Relaxed structures: Mg2Pt4B

Hydrostatic pressure was applied to Mg2Pt4B. The atoms and the lattice relaxed at each pressure.

Mg2Pt4B (Cmmm), unstable to distortion according to a learned potential, relaxed in HSE06:
{"group": "Cmmm", "cell": {"a": 4.151, "b": 11.932, "c": 4.199}, "sites": [["B", "2d", 0, 0, 0.5], ["Mg", "4i", 0, 0.3409, 0], ["Pt", "2a", 0, 0, 0], ["Pt", "2c", 0, 0.5, 0.5], ["Pt", "4j", 0, 0.1746, 0.5]]}

Mg2Pt4B (Cmmm), at 3 GPa, relaxed in r2SCAN:
{"group": "Cmmm", "cell": {"a": 4.151, "b": 11.829, "c": 4.184}, "sites": [["B", "2d", 0, 0, 0.5], ["Mg", "4i", 0, 0.341, 0], ["Pt", "2a", 0, 0, 0], ["Pt", "2c", 0, 0.5, 0.5], ["Pt", "4j", 0, 0.1761, 0.5]]}

Mg2Pt4B (Cmmm), at 3 GPa, relaxed in PBEsol:
{"group": "Cmmm", "cell": {"a": 4.137, "b": 11.778, "c": 4.173}, "sites": [["B", "2d", 0, 0, 0.5], ["Mg", "4i", 0, 0.3407, 0], ["Pt", "2a", 0, 0, 0], ["Pt", "2c", 0, 0.5, 0.5], ["Pt", "4j", 0, 0.176, 0.5]]}

Mg2Pt4B (Cmmm), at 3 GPa, relaxed in HSE06:
{"group": "Cmmm", "cell": {"a": 4.131, "b": 11.864, "c": 4.173}, "sites": [["B", "2d", 0, 0, 0.5], ["Mg", "4i", 0, 0.3405, 0], ["Pt", "2a", 0, 0, 0], ["Pt", "2c", 0, 0.5, 0.5], ["Pt", "4j", 0, 0.175, 0.5]]}

Mg2Pt4B (Cmmm), at 6 GPa, relaxed in r2SCAN:
{"group": "Cmmm", "cell": {"a": 4.132, "b": 11.767, "c": 4.16}, "sites": [["B", "2d", 0, 0, 0.5], ["Mg", "4i", 0, 0.3406, 0], ["Pt", "2a", 0, 0, 0], ["Pt", "2c", 0, 0.5, 0.5], ["Pt", "4j", 0, 0.1763, 0.5]]}

Mg2Pt4B (Cmmm), at 6 GPa, relaxed in PBEsol:
{"group": "Cmmm", "cell": {"a": 4.118, "b": 11.716, "c": 4.15}, "sites": [["B", "2d", 0, 0, 0.5], ["Mg", "4i", 0, 0.3404, 0], ["Pt", "2a", 0, 0, 0], ["Pt", "2c", 0, 0.5, 0.5], ["Pt", "4j", 0, 0.1763, 0.5]]}

Mg2Pt4B (Cmmm), at 6 GPa, relaxed in HSE06:
{"group": "Cmmm", "cell": {"a": 4.112, "b": 11.802, "c": 4.15}, "sites": [["B", "2d", 0, 0, 0.5], ["Mg", "4i", 0, 0.3401, 0], ["Pt", "2a", 0, 0, 0], ["Pt", "2c", 0, 0.5, 0.5], ["Pt", "4j", 0, 0.1752, 0.5]]}

Mg2Pt4B (Cmmm), at 9 GPa, relaxed in r2SCAN:
{"group": "Cmmm", "cell": {"a": 4.115, "b": 11.709, "c": 4.138}, "sites": [["B", "2d", 0, 0, 0.5], ["Mg", "4i", 0, 0.3403, 0], ["Pt", "2a", 0, 0, 0], ["Pt", "2c", 0, 0.5, 0.5], ["Pt", "4j", 0, 0.1765, 0.5]]}

Mg2Pt4B (Cmmm), at 9 GPa, relaxed in PBEsol:
{"group": "Cmmm", "cell": {"a": 4.101, "b": 11.658, "c": 4.128}, "sites": [["B", "2d", 0, 0, 0.5], ["Mg", "4i", 0, 0.3401, 0], ["Pt", "2a", 0, 0, 0], ["Pt", "2c", 0, 0.5, 0.5], ["Pt", "4j", 0, 0.1765, 0.5]]}

Mg2Pt4B (Cmmm), at 9 GPa, relaxed in HSE06:
{"group": "Cmmm", "cell": {"a": 4.095, "b": 11.745, "c": 4.128}, "sites": [["B", "2d", 0, 0, 0.5], ["Mg", "4i", 0, 0.3398, 0], ["Pt", "2a", 0, 0, 0], ["Pt", "2c", 0, 0.5, 0.5], ["Pt", "4j", 0, 0.1755, 0.5]]}

Mg2Pt4B (Cmmm), at 12 GPa, relaxed in r2SCAN:
{"group": "Cmmm", "cell": {"a": 4.099, "b": 11.655, "c": 4.118}, "sites": [["B", "2d", 0, 0, 0.5], ["Mg", "4i", 0, 0.3401, 0], ["Pt", "2a", 0, 0, 0], ["Pt", "2c", 0, 0.5, 0.5], ["Pt", "4j", 0, 0.1767, 0.5]]}

Mg2Pt4B (Cmmm), at 12 GPa, relaxed in PBEsol:
{"group": "Cmmm", "cell": {"a": 4.085, "b": 11.605, "c": 4.108}, "sites": [["B", "2d", 0, 0, 0.5], ["Mg", "4i", 0, 0.3398, 0], ["Pt", "2a", 0, 0, 0], ["Pt", "2c", 0, 0.5, 0.5], ["Pt", "4j", 0, 0.1767, 0.5]]}

Mg2Pt4B (Cmmm), at 12 GPa, relaxed in HSE06:
{"group": "Cmmm", "cell": {"a": 4.078, "b": 11.691, "c": 4.107}, "sites": [["B", "2d", 0, 0, 0.5], ["Mg", "4i", 0, 0.3395, 0], ["Pt", "2a", 0, 0, 0], ["Pt", "2c", 0, 0.5, 0.5], ["Pt", "4j", 0, 0.1757, 0.5]]}
